Relaxed structures: TiNiCuAl

Biaxial strain was applied to TiNiCuAl in the (001) plane. Positive strain is tensile. The atoms and the rest of the lattice relaxed, so that the only stress is the imposed one.

TiNiCuAl (P4mm), spin-polarized, relaxed in PBE (GPAW):
{"group": "P4mm", "cell": {"a": 2.878, "c": 6.477}, "sites": [["Al", "1b", 0.5, 0.5, 0.2604], ["Cu", "1a", 0, 0, 0.0192], ["Ni", "1a", 0, 0, 0.4832], ["Ti", "1b", 0.5, 0.5, 0.7372]]}

TiNiCuAl (P4mm), -1.2% biaxial strain in the (001) plane, spin-polarized, relaxed in PBE (GPAW):
{"group": "P4mm", "cell": {"a": 2.844, "c": 6.587}, "sites": [["Al", "1b", 0.5, 0.5, 0.2608], ["Cu", "1a", 0, 0, 0.0191], ["Ni", "1a", 0, 0, 0.4822], ["Ti", "1b", 0.5, 0.5, 0.738]]}

TiNiCuAl (P4mm), +2.4% biaxial strain in the (001) plane, other dimensions held, spin-polarized, relaxed in PBE (GPAW):
{"group": "P4mm", "cell": {"a": 2.947, "c": 6.477}, "sites": [["Al", "1b", 0.5, 0.5, 0.2608], ["Cu", "1a", 0, 0, 0.0182], ["Ni", "1a", 0, 0, 0.4857], ["Ti", "1b", 0.5, 0.5, 0.7353]]}
